Relaxed structures: GaPOS3

One point defect at a time was put into GaPOS3: O vacancy; Ga vacancy; P-on-Ga antisite. The perfect cell has 36 atoms. Its lattice was held, and the atoms relaxed.

A neutral O vacancy in GaPOS3 (P1), 36-atom cell, relaxed in HSE06:
35
Lattice="-4.9121 0.0217 8.467 -2.6459 -8.6084 -4.2097 3.0748 -8.5741 4.2464" pbc="T T T"
S -1.054 -4.252 -1.25
Ga 0.146 -5.737 0.024
S -3.465 -10.187 1.065
O -1.25 -6.4 1.132
O -1.053 -11.973 1.179
P -2.304 -5.751 2.048
P -2.176 -11.412 2.066
S -3.329 -12.894 2.868
S -3.528 -7.115 2.954
S 1.885 -7.114 2.981
S -0.929 -15.989 3.319
S -1.212 -4.567 3.323
S -1.244 -10.25 3.487
Ga -2.119 -14.292 4.23
Ga -2.393 -2.855 4.213
Ga -7.519 -8.569 4.277
Ga -2.475 -8.557 4.425
S -0.526 -13.068 5.331
S -0.723 -7.355 5.331
S -5.922 -7.316 5.337
O -3.483 -14.923 5.382
O 1.693 -9.207 5.351
O -3.764 -3.477 5.364
P -4.434 -8.51 6.141
P -4.516 -14.288 6.329
P 0.625 -8.574 6.261
P -4.791 -2.833 6.31
S -5.601 -9.998 7.001
S -0.539 -9.989 7.162
S -3.476 -7.319 7.53
S -3.406 -13.132 7.617
S -3.683 -1.662 7.585
Ga -4.563 -11.39 8.492
S -3.216 -4.451 9.623
S -3.04 -10.144 9.651

A neutral O vacancy in GaPOS3 (P1), 36-atom cell, relaxed in PBEsol:
35
Lattice="-4.8452 0.0106 8.4409 -2.5963 -8.4368 -4.1781 2.9891 -8.3966 4.2187" pbc="T T T"
S -0.763 -9.8 -1.423
S -1.102 -4.143 -1.215
Ga 0.135 -5.618 0.027
S -3.405 -9.926 1.048
O -1.236 -6.358 1.131
O -1.051 -11.831 1.181
P -2.28 -5.655 2.044
P -2.163 -11.201 2.062
S -3.379 -12.637 2.876
S -3.557 -6.969 2.962
S 1.759 -6.946 2.988
S -0.887 -15.671 3.305
S -1.145 -4.481 3.306
S -1.186 -10.05 3.47
Ga -2.121 -14.007 4.212
Ga -2.367 -2.8 4.188
Ga -7.402 -8.405 4.284
Ga -2.47 -8.403 4.416
S -0.549 -12.746 5.293
O 1.637 -9.107 5.326
S -0.73 -7.153 5.276
S -5.837 -7.111 5.335
O -3.456 -14.707 5.374
O -3.712 -3.486 5.351
P -4.38 -8.35 6.14
P 0.576 -8.412 6.225
P -4.47 -14.009 6.322
P -4.72 -2.783 6.3
S -0.646 -9.782 7.135
S -3.374 -7.172 7.517
S -3.306 -12.868 7.59
S -3.563 -1.623 7.556
Ga -4.519 -11.173 8.471
S -3.029 -9.876 9.614
S -3.185 -4.299 9.579

A neutral O vacancy in GaPOS3 (P1), 36-atom cell, relaxed in r2SCAN:
35
Lattice="-4.8768 0.0202 8.4763 -2.6104 -8.5301 -4.2035 3.0427 -8.5021 4.2465" pbc="T T T"
S -0.722 -9.913 -1.414
S -1.064 -4.196 -1.224
Ga 0.149 -5.685 0.026
S -3.415 -10.084 1.052
O -1.232 -6.382 1.134
O -1.036 -11.927 1.188
P -2.283 -5.713 2.048
P -2.151 -11.327 2.068
S -3.336 -12.778 2.894
S -3.526 -7.056 2.964
S 1.838 -7.035 3.007
S -0.892 -15.841 3.312
S -1.178 -4.523 3.317
S -1.198 -10.152 3.47
Ga -2.105 -14.172 4.234
Ga -2.379 -2.834 4.209
Ga -7.45 -8.49 4.294
Ga -2.467 -8.498 4.43
S -0.522 -12.94 5.328
S -0.718 -7.28 5.315
O -3.448 -14.83 5.4
O 1.677 -9.172 5.355
S -5.877 -7.225 5.363
O -3.732 -3.476 5.375
P -4.403 -8.439 6.168
P -4.469 -14.162 6.346
P 0.613 -8.511 6.259
P -4.747 -2.804 6.322
S -0.574 -9.901 7.178
S -3.416 -7.241 7.539
S -3.336 -12.996 7.614
S -3.617 -1.623 7.578
Ga -4.53 -11.297 8.511
S -3.191 -4.389 9.628
S -3.025 -10.033 9.666

A neutral Ga vacancy in GaPOS3 (P1), 36-atom cell, spin-polarized, relaxed in HSE06:
35
Lattice="-4.9121 0.0217 8.467 -2.6459 -8.6084 -4.2097 3.0748 -8.5741 4.2464" pbc="T T T"
S -0.854 -9.851 -1.165
Ga 0.105 -5.952 0.084
O -1.077 -12.002 1.096
S -3.514 -10.149 1.094
O -1.272 -6.464 1.211
P -2.148 -11.353 2.007
P -2.316 -5.697 2.056
S 1.781 -6.43 2.798
S -3.272 -12.805 2.872
S -3.527 -7.032 2.993
S -0.881 -15.995 3.284
S -1.056 -10.17 3.276
S -1.204 -4.492 3.289
Ga -1.969 -14.231 4.079
Ga -2.225 -8.476 4.237
Ga -2.421 -2.792 4.151
O -3.477 -14.66 5.201
S -0.419 -12.992 5.239
S -0.646 -7.3 5.341
O -3.676 -3.687 5.308
O -3.539 -9.156 5.434
S -5.871 -7.317 5.43
O 1.538 -9.448 5.464
P -4.399 -13.993 6.201
P 0.612 -8.653 6.285
P -4.768 -3.343 6.305
P -4.526 -8.481 6.397
S -5.925 -5.007 6.729
S -3.295 -12.646 7.232
S -0.673 -9.812 7.445
S -3.402 -7.5 7.813
S -4.034 -2.556 8.11
Ga -4.557 -11.275 8.567
S -3.598 -4.153 9.398
S -2.937 -10.4 9.999

A neutral Ga vacancy in GaPOS3 (P1), 36-atom cell, spin-polarized, relaxed in PBEsol:
35
Lattice="-4.8452 0.0106 8.4409 -2.5963 -8.4368 -4.1781 2.9891 -8.3966 4.2187" pbc="T T T"
S -1.056 -4.907 -1.657
S -0.922 -9.64 -1.149
Ga 0.138 -5.858 0.13
O -1.079 -11.839 1.103
S -3.464 -9.881 1.088
O -1.266 -6.417 1.219
P -2.138 -11.134 2.012
P -2.293 -5.589 2.054
S 1.641 -6.294 2.761
S -3.313 -12.557 2.877
S -3.561 -6.877 2.996
S -0.831 -15.682 3.264
S -1.007 -9.971 3.276
S -1.146 -4.407 3.291
Ga -1.959 -13.945 4.062
Ga -2.402 -2.733 4.139
Ga -2.223 -8.302 4.214
O -3.438 -14.454 5.199
S -0.432 -12.658 5.197
S -0.648 -7.092 5.288
O -3.623 -3.68 5.306
O 1.496 -9.32 5.408
O -3.516 -9.052 5.401
S -5.792 -7.118 5.39
P -4.37 -13.717 6.169
P 0.577 -8.49 6.229
P -4.701 -3.259 6.313
P -4.49 -8.316 6.359
S -3.213 -12.446 7.269
S -0.761 -9.612 7.385
S -3.299 -7.376 7.769
S -3.933 -2.43 8.093
Ga -4.52 -11.061 8.531
S -3.561 -4.028 9.437
S -2.923 -10.116 9.946

A neutral Ga vacancy in GaPOS3 (P1), 36-atom cell, spin-polarized, relaxed in r2SCAN:
35
Lattice="-4.8768 0.0202 8.4763 -2.6104 -8.5301 -4.2035 3.0427 -8.5021 4.2465" pbc="T T T"
S -1.069 -4.957 -1.73
S -0.883 -9.768 -1.162
Ga 0.093 -5.889 0.056
O -1.073 -11.926 1.11
S -3.497 -10.037 1.126
O -1.241 -6.431 1.224
P -2.134 -11.258 2.029
P -2.277 -5.639 2.067
S 1.776 -6.413 2.838
S -3.268 -12.695 2.917
S -3.516 -6.949 3.01
S -0.827 -15.846 3.287
S -1.024 -10.072 3.285
S -1.16 -4.439 3.308
Ga -1.933 -14.105 4.099
Ga -2.214 -8.399 4.244
Ga -2.411 -2.767 4.161
S -0.388 -12.844 5.237
O -3.397 -14.592 5.251
S -0.632 -7.217 5.334
O -3.661 -3.68 5.315
O -3.524 -9.115 5.426
S -5.849 -7.26 5.39
O 1.545 -9.392 5.462
P -4.327 -13.911 6.245
P 0.619 -8.583 6.279
P -4.748 -3.293 6.309
P -4.515 -8.414 6.375
S -3.232 -12.542 7.272
S -0.692 -9.728 7.437
S -3.37 -7.416 7.775
S -4.006 -2.509 8.119
Ga -4.535 -11.179 8.572
S -3.57 -4.114 9.414
S -2.924 -10.262 9.99

A neutral P-on-Ga antisite in GaPOS3 (P1), 36-atom cell, relaxed in HSE06:
36
Lattice="-4.9121 0.0217 8.467 -2.6459 -8.6084 -4.2097 3.0748 -8.5741 4.2464" pbc="T T T"
S -1.032 -4.39 -1.421
S -0.964 -10.009 -1.239
S -3.421 -10.256 1.099
O -1.227 -6.418 1.12
O -1.01 -12.072 1.175
P -2.255 -5.74 2.041
P -2.101 -11.47 2.074
S -3.28 -12.883 2.967
S -3.468 -7.102 2.957
S -1.122 -4.558 3.272
S -0.958 -16.005 3.449
S -1.056 -10.257 3.371
S 1.863 -6.684 3.434
Ga -2.305 -8.592 4.231
P 2.909 -8.47 4.195
Ga -2.349 -2.913 4.223
Ga -2.144 -14.294 4.361
O -3.872 -3.612 5.033
S -0.49 -13.064 5.344
O -3.765 -9.209 5.27
O 1.741 -8.957 5.285
S -6.225 -7.35 5.361
S -0.759 -7.295 5.385
O -3.52 -14.949 5.524
P -4.784 -8.597 6.245
P -4.64 -2.977 6.237
P 0.604 -8.469 6.314
P -4.504 -14.157 6.41
S -0.411 -10.057 7.02
S -3.326 -12.874 7.467
S -3.64 -7.408 7.463
S -3.408 -2.151 7.486
Ga -4.783 -5.705 8.442
Ga -4.519 -11.288 8.585
S -3.207 -4.452 9.58
S -2.936 -10.147 9.738

A neutral P-on-Ga antisite in GaPOS3 (P1), 36-atom cell, relaxed in PBEsol:
36
Lattice="-4.8452 0.0106 8.4409 -2.5963 -8.4368 -4.1781 2.9891 -8.3966 4.2187" pbc="T T T"
S -1.092 -4.266 -1.378
S -1.025 -9.794 -1.203
S -3.379 -9.976 1.14
O -1.195 -6.355 1.134
O -1.016 -11.907 1.17
P -2.22 -5.63 2.05
P -2.083 -11.253 2.088
S -3.32 -12.617 2.997
S -3.479 -6.958 2.973
S -1.057 -4.452 3.274
S -0.883 -15.684 3.397
S -0.977 -10.063 3.365
S 1.714 -6.47 3.424
P 2.771 -8.389 4.042
Ga -2.271 -8.433 4.216
Ga -2.314 -2.829 4.214
Ga -2.144 -14.039 4.35
O -3.778 -3.557 5.132
O 1.666 -8.916 5.223
S -6.139 -7.261 5.214
S -0.517 -12.753 5.311
O -3.682 -9.153 5.272
S -0.749 -7.094 5.335
O -3.487 -14.734 5.535
P -4.724 -8.467 6.198
P 0.573 -8.326 6.266
P -4.606 -2.876 6.28
P -4.469 -13.884 6.407
S -0.536 -9.838 7.036
S -3.238 -12.608 7.448
S -3.556 -7.238 7.374
S -3.391 -2.007 7.576
Ga -4.717 -5.59 8.42
Ga -4.482 -11.072 8.556
S -3.14 -4.29 9.476
S -2.934 -9.851 9.704

A neutral P-on-Ga antisite in GaPOS3 (P1), 36-atom cell, relaxed in r2SCAN:
36
Lattice="-4.8768 0.0202 8.4763 -2.6104 -8.5301 -4.2035 3.0427 -8.5021 4.2465" pbc="T T T"
S -1.049 -4.32 -1.385
S -0.975 -9.921 -1.226
S -3.377 -10.138 1.114
O -1.209 -6.393 1.134
O -0.989 -12.001 1.18
P -2.068 -11.373 2.084
P -2.231 -5.691 2.053
S -3.269 -12.763 2.994
S -3.462 -7.033 2.987
S -1.086 -4.498 3.273
S -0.906 -15.85 3.433
S -1.001 -10.156 3.368
S 1.788 -6.605 3.419
Ga -2.279 -8.524 4.235
P 2.831 -8.446 4.153
Ga -2.329 -2.877 4.23
Ga -2.125 -14.179 4.372
O -3.817 -3.598 5.093
S -0.486 -12.933 5.349
O -3.705 -9.189 5.291
O 1.7 -8.946 5.289
S -6.16 -7.312 5.304
S -0.757 -7.212 5.386
O -3.485 -14.854 5.54
P -4.738 -8.544 6.24
P 0.584 -8.404 6.326
P -4.601 -2.926 6.271
P -4.47 -14.041 6.42
S -0.468 -9.953 7.077
S -3.593 -7.326 7.443
S -3.273 -12.764 7.48
S -3.37 -2.068 7.516
Ga -4.751 -5.658 8.453
Ga -4.481 -11.195 8.592
S -3.176 -4.392 9.558
S -2.912 -10.022 9.735
